Trigonal KMgYH6 from first principles

The starting structure is that of Eu2MgH6 (P-3m1), with Eu replaced by equal parts of K and Y in one ordered arrangement.

We optimised the atoms and lattice with plane-wave r2SCAN in VASP, keeping the symmetry. We then ran the hybrid HSE06 (VASP) on the result. For comparison we relaxed it with PBEsol (VASP).

Computing times, on virtual CPUs of a shared Intel Xeon server
Method | k-points | One run
r2SCAN (VASP) | 6×6×7 | not given
r2SCAN (GPAW) | 6×6×7 | 2.4 min on 2 CPUs
PBEsol (VASP) | 6×6×7 | not given
rSCAN (VASP) | 6×6×7 | not given
HSE06 (VASP) | 3×3×4 | not given
One run is the wall time to compute the 9-atom cell from scratch, at fixed geometry with those k-points, plus any analysis of its bands, orbitals and charges, which differs between methods.

A machine-learned potential finds that this structure, once disturbed, distorts and gains at least 57 meV per atom.

The crystal is trigonal (P3m1). Its primitive cell in POSCAR format:
KMgYH6
1.0
5.34 0 0
-2.67 4.6246 0
0 0 3.8869
H Mg K Y
6 1 1 1
Direct
0.8354 0.1646 0.7515
0.3293 0.1646 0.7515
0.8354 0.6707 0.7515
0.195 0.805 0.2316
0.6101 0.805 0.2316
0.195 0.3899 0.2316
0 0 0.0435
0.6667 0.3333 0.2624
0.3333 0.6667 0.7448

Mg has 6 H at 1.90 to 1.95 Å.

At 0 K, the machine-learned potential MACE-MPA-0 finds it unstable, with imaginary vibration at the zone centre (down to 700i cm⁻¹).

Property | Method and value
Band gap (eV) | r2SCAN gives 2.34, HSE06 gives 2.80, PBEsol gives 1.72
Formation energy (eV/atom) | r2SCAN gives −0.341, PBEsol gives −0.305
Volume per atom (Å³) | r2SCAN gives 10.67, PBEsol gives 10.37
Harmonic-mean electron mass (m_e) | r2SCAN gives 0.615, PBEsol gives 0.542
Harmonic-mean hole mass (m_e) | r2SCAN gives 0.43, PBEsol gives 0.36

In r2SCAN the gap is indirect; the valence edge is mainly H s; the conduction edge is mainly Y d.